Computed properties of Mn2InB2 (Cmmm)

The starting structure is that of Mn2AlB2 (Cmmm), with Al replaced by In.

How was it computed?
VASP relaxed the cell in PBEsol, with PBE PAW potentials (B, Mn_pv, In_d), a 520 eV cutoff, Gaussian smearing of 0.1 eV. A copy was also relaxed with the machine-learned potential PET-OMat-S.

Computing times, on virtual CPUs of a shared server
Method | k-points | One run
PBEsol (VASP) | 12×12×12 | 2.5 min on 1 CPU
PET-OMat-S | n/a | under 1 s on 1 CPU
One run is the wall time to compute the 5-atom cell from scratch, at fixed geometry with those k-points, plus any analysis of its bands, orbitals and charges, which differs between methods.

The density of states is a broadened average over interpolated bands, and can be 20% or more from the value at the Fermi level itself. The properties listed below are for a state with no moment on Mn. The formation energy's elemental references include antiferromagnetic fcc Mn. The k-mesh alone can make changes of about 3% in the density of states, so its trend here is hardly resolved.

Where are the atoms?
The crystal is orthorhombic (Cmmm). Its primitive cell in POSCAR format:
Mn2InB2
1.0
-2.8658 0 0
0 -2.8629 0
0 -1.4315 6.2077
B Mn In
2 2 1
Direct
0 0.2108 0.5784
0 0.7892 0.4216
0.5 0.6619 0.6763
0.5 0.3381 0.3237
0 0 0

What does the calculation predict?
Property | PBEsol | PET-OMat-S
Formation energy (eV/atom) | −0.241 | −0.190
Volume per atom (Å³) | 10.19 | 10.57
Bulk modulus (GPa) | n/a | 154
Density of states at E_F (states/eV per atom) | 0.73 | n/a
Highest phonon at Γ (cm⁻¹) | 931 | 882

It has no band gap in PBEsol, and the states at the Fermi level are mainly Mn d.

What is known of its stability?
At 0 K, PBEsol finds no imaginary vibration at the zone centre.